Orthorhombic CaCoMnO4 from first principles

The starting structure is that of CaCo2O4 (Pnma), with the Co on one of its sites replaced by Mn.

VASP relaxed the atoms and the lattice in PBE+U, with PBE PAW potentials (O, Ca_pv, Mn_pv, Co), a 520 eV cutoff, Gaussian smearing of 0.05 eV, U = 3.9 eV on Mn d, U = 3.32 eV on Co d and 3×8×2 k-points along the computed cell's own vectors. r2SCAN was run once at that geometry, with no U, from the same starting spins. The spins are collinear and spin–orbit coupling is left out, so no moment has an orbital part. An atom's moment is the part within a sphere round it, so the atoms' moments needn't add up to the cell's. In a test, such moments on V to Ni lay typically 0.2 to 0.4 μB from measured ordered moments. In a test, a search of spin orders like the one below ended with antiparallel spins for three in four known antiferromagnets, and with parallel ones for seven in eight ferromagnets.

Computing times, on virtual CPUs of a shared Intel Xeon server
Method | k-points | Work | Runs | Total CPU time
PBE+U (VASP) | 3×8×2 | 1 cell of 28 atoms, relaxed | 18 | 25 h
r2SCAN (VASP) | 3×8×2 | 1 cell of 28 atoms, fixed geometry | 1 | 2.1 h
A total includes any relaxation, mostly from another method's geometry, and further runs for band edges, spin states, other properties or references, whose cells and meshes can differ.

A machine-learned potential finds that the relaxed structure, once disturbed, distorts and gains about 5 meV per atom or more. The PBE+U formation energy is against the pure elements, each relaxed by the same method but with no U on Mn or Co. It includes the fitted corrections of Wang et al. (2021) that the Materials Project uses: −0.687 eV for each O, −1.668 eV for each Mn and −1.638 eV for each Co. In a test on known compounds, such values lay typically 0.05 eV per atom from measured enthalpies, and over 0.18 in one case of ten. It doesn't show whether the crystal is stable against other compounds.

Net spin moment of the 28-atom cell: PBE+U gives 0.00 μB, r2SCAN gives 0.00 μB
Formation energy: PBE+U gives −2.147 eV/atom
Volume: PBE+U gives 10.79 Å³ per atom

In PBE+U the state given has antiparallel spins that cancel, and a gap at the computed k-points. Its spins started with sizes of 5 μB on Mn and 4 μB on Co. The crystal was first relaxed from a start with parallel spins, and two other patterns of signs were then tried at that geometry. The lower lay 109 meV per atom of Co or Mn below the first state, so it was relaxed in its turn and is the one given. The first had parallel spins, with a net moment of 32.00 μB for this cell. An order that wasn't tried may lie lower. The same was done from low starting moments on Co, which ended 16 meV per atom higher, with no moment on Co. The relaxation kept the symmetry of the atoms and their starting spins. Any distortions of under 0.02 Å were then averaged out.

The crystal is orthorhombic (Pnma). Its 28-atom cell in extended XYZ format, in Å:
28
Lattice="9.1497 0 0 0 3.1349 0 0 0 10.5312" pbc="T T T"
O 2.011 2.351 8.81
O 7.139 0.784 1.721
O 6.586 2.351 6.986
O 2.564 0.784 3.545
O 1.037 2.351 5.581
O 8.113 0.784 4.95
O 5.612 2.351 10.216
O 3.538 0.784 0.316
O 0.141 2.351 2.887
O 9.008 0.784 7.644
O 4.716 2.351 2.379
O 4.433 0.784 8.153
O 3.797 2.351 5.961
O 5.353 0.784 4.57
O 8.372 2.351 9.835
O 0.778 0.784 0.696
Ca 2.286 2.351 1.632
Ca 6.863 0.784 8.899
Ca 6.861 2.351 3.633
Ca 2.289 0.784 6.898
Mn 3.863 2.351 9.414
Mn 5.287 0.784 1.118
Mn 8.438 2.351 6.383
Mn 0.712 0.784 4.148
Co 3.915 2.351 4.101
Co 5.235 0.784 6.43
Co 8.49 2.351 1.164
Co 0.66 0.784 9.367

Spin moments in μB, in the same order of atoms:
PBE+U: −0.17 0.17 −0.17 0.17 −0.07 0.07 −0.07 0.07 0.14 −0.14 0.14 −0.14 0.05 −0.05 0.05 −0.05 0.00 0.00 0.00 0.00 3.81 −3.81 3.81 −3.81 3.00 −3.00 3.00 −3.00
r2SCAN: −0.14 0.14 −0.14 0.14 −0.06 0.06 −0.06 0.06 0.13 −0.13 0.13 −0.13 0.08 −0.08 0.08 −0.08 −0.01 0.01 −0.01 0.01 3.59 −3.59 3.59 −3.59 2.89 −2.89 2.89 −2.89